Relaxed structures: InN

In InN, one N atom in 16 was replaced by F, Cl or Br. All runs used one cell of 32 atoms, in which the atoms and the lattice relaxed.

InN (F-43m), relaxed in vdW-DF3-opt2 (Quantum ESPRESSO):
{"group": "F-43m", "cell": {"a": 5.012}, "sites": [["In", "4a", 0, 0, 0], ["N", "4d", 0.25, 0.25, 0.75]]}

F substituting for N in InN (F-43m), 1 in 16, relaxed in r2SCAN (our DFT code):
{"group": "I-43m", "cell": {"a": 10.068}, "sites": [["F", "2a", 0, 0, 0], ["In", "8c", 0.1354, 0.1354, 0.8646], ["In", "24g", 0.1234, 0.1234, 0.375], ["N", "6b", 0, 0, 0.5], ["N", "24g", 0.0007, 0.2511, 0.2511]]}

F substituting for N in InN (F-43m), 1 in 16, relaxed in PBEsol (our DFT code):
{"group": "I-43m", "cell": {"a": 10.042}, "sites": [["F", "2a", 0, 0, 0], ["In", "8c", 0.1355, 0.1355, 0.8645], ["In", "24g", 0.1234, 0.1234, 0.375], ["N", "6b", 0, 0, 0.5], ["N", "24g", 0.0007, 0.2513, 0.2513]]}

F substituting for N in InN (F-43m), 1 in 16, relaxed in vdW-DF3-opt2 (Quantum ESPRESSO):
{"group": "I-43m", "cell": {"a": 10.095}, "sites": [["F", "2a", 0, 0, 0], ["In", "8c", 0.1355, 0.1355, 0.8645], ["In", "24g", 0.1234, 0.1234, 0.3751], ["N", "6b", 0, 0, 0.5], ["N", "24g", 0.0008, 0.2512, 0.2512]]}

F substituting for N in InN (F-43m), 1 in 16, relaxed in r2SCAN+D3(BJ)-ATM (our DFT code):
{"group": "I-43m", "cell": {"a": 10.043}, "sites": [["F", "2a", 0, 0, 0], ["In", "8c", 0.1352, 0.1352, 0.8648], ["In", "24g", 0.1234, 0.1234, 0.375], ["N", "6b", 0, 0, 0.5], ["N", "24g", 0.0007, 0.2511, 0.2511]]}

F substituting for N in InN (F-43m), 1 in 16, relaxed in HISS (our DFT code):
{"group": "I-43m", "cell": {"a": 9.96}, "sites": [["F", "2a", 0, 0, 0], ["In", "8c", 0.1342, 0.1342, 0.8658], ["In", "24g", 0.123, 0.123, 0.3744], ["N", "6b", 0, 0, 0.5], ["N", "24g", 0.0003, 0.2519, 0.7481]]}

Cl substituting for N in InN (F-43m), 1 in 16, spin-polarized, relaxed in r2SCAN (our DFT code):
{"group": "I-43m", "cell": {"a": 10.157}, "sites": [["Cl", "2a", 0, 0, 0], ["In", "8c", 0.1514, 0.1514, 0.8486], ["In", "24g", 0.1217, 0.1217, 0.375], ["N", "6b", 0, 0, 0.5], ["N", "24g", 0.001, 0.2534, 0.2534]]}

Cl substituting for N in InN (F-43m), 1 in 16, spin-polarized, relaxed in PBEsol (our DFT code):
{"group": "I-43m", "cell": {"a": 10.128}, "sites": [["Cl", "2a", 0, 0, 0], ["In", "8c", 0.1512, 0.1512, 0.8488], ["In", "24g", 0.1218, 0.1218, 0.375], ["N", "6b", 0, 0, 0.5], ["N", "24g", 0.0012, 0.2534, 0.2534]]}

Cl substituting for N in InN (F-43m), 1 in 16, spin-polarized, relaxed in r2SCAN+D3(BJ)-ATM (our DFT code):
{"group": "I-43m", "cell": {"a": 10.132}, "sites": [["Cl", "2a", 0, 0, 0], ["In", "8c", 0.1514, 0.1514, 0.8486], ["In", "24g", 0.1218, 0.1218, 0.375], ["N", "6b", 0, 0, 0.5], ["N", "24g", 0.0012, 0.2534, 0.2534]]}

Br substituting for N in InN (F-43m), 1 in 16, spin-polarized, relaxed in r2SCAN (our DFT code):
{"group": "I-43m", "cell": {"a": 10.181}, "sites": [["Br", "2a", 0, 0, 0], ["In", "8c", 0.1554, 0.1554, 0.8446], ["In", "24g", 0.1212, 0.1212, 0.3747], ["N", "6b", 0, 0, 0.5], ["N", "24g", 0.0008, 0.2544, 0.2544]]}

Br substituting for N in InN (F-43m), 1 in 16, spin-polarized, relaxed in PBEsol (our DFT code):
{"group": "I-43m", "cell": {"a": 10.15}, "sites": [["Br", "2a", 0, 0, 0], ["In", "8c", 0.1552, 0.1552, 0.8448], ["In", "24g", 0.1212, 0.1212, 0.3747], ["N", "6b", 0, 0, 0.5], ["N", "24g", 0.0011, 0.2544, 0.2544]]}

Br substituting for N in InN (F-43m), 1 in 16, spin-polarized, relaxed in r2SCAN+D3(BJ)-ATM (our DFT code):
{"group": "I-43m", "cell": {"a": 10.155}, "sites": [["Br", "2a", 0, 0, 0], ["In", "8c", 0.1553, 0.1553, 0.8447], ["In", "24g", 0.1212, 0.1212, 0.3747], ["N", "6b", 0, 0, 0.5], ["N", "24g", 0.001, 0.2544, 0.2544]]}
